Relaxed structures: NbCoAl2

In NbCoAl2, the spins of the Co atoms were started parallel, alternating in sign from one plane of Co to the next, or absent. The atoms, the lattice and the sizes of the moments relaxed in each state.

NbCoAl2 (P4/mmm), spins ferromagnetic, relaxed in PBEsol (VASP):
{"group": "P4/mmm", "cell": {"a": 3.839, "c": 3.824}, "sites": [["Al", "2e", 0, 0.5, 0.5], ["Co", "1a", 0, 0, 0], ["Nb", "1c", 0.5, 0.5, 0]]}

NbCoAl2 (P4/mmm), spins alternating (001) planes, relaxed in PBEsol (VASP):
{"group": "P4/mmm", "cell": {"a": 3.838, "c": 3.84}, "sites": [["Al", "2e", 0, 0.5, 0.5], ["Co", "1a", 0, 0, 0], ["Nb", "1c", 0.5, 0.5, 0]]}

NbCoAl2 (P4/mmm), spins alternating (100) planes, relaxed in PBEsol (VASP):
{"group": "P4/mmm", "cell": {"a": 3.84, "c": 3.821}, "sites": [["Al", "2e", 0, 0.5, 0.5], ["Co", "1c", 0.5, 0.5, 0], ["Nb", "1a", 0, 0, 0]]}

NbCoAl2 (P4/mmm), spins alternating (110) planes, relaxed in PBEsol (VASP):
{"group": "P4/mmm", "cell": {"a": 3.844, "c": 3.829}, "sites": [["Al", "2e", 0, 0.5, 0.5], ["Co", "1c", 0.5, 0.5, 0], ["Nb", "1a", 0, 0, 0]]}

NbCoAl2 (P4/mmm), no spin, relaxed in PBEsol (VASP):
{"group": "P4/mmm", "cell": {"a": 3.838, "c": 3.822}, "sites": [["Al", "2e", 0, 0.5, 0.5], ["Co", "1a", 0, 0, 0], ["Nb", "1c", 0.5, 0.5, 0]]}
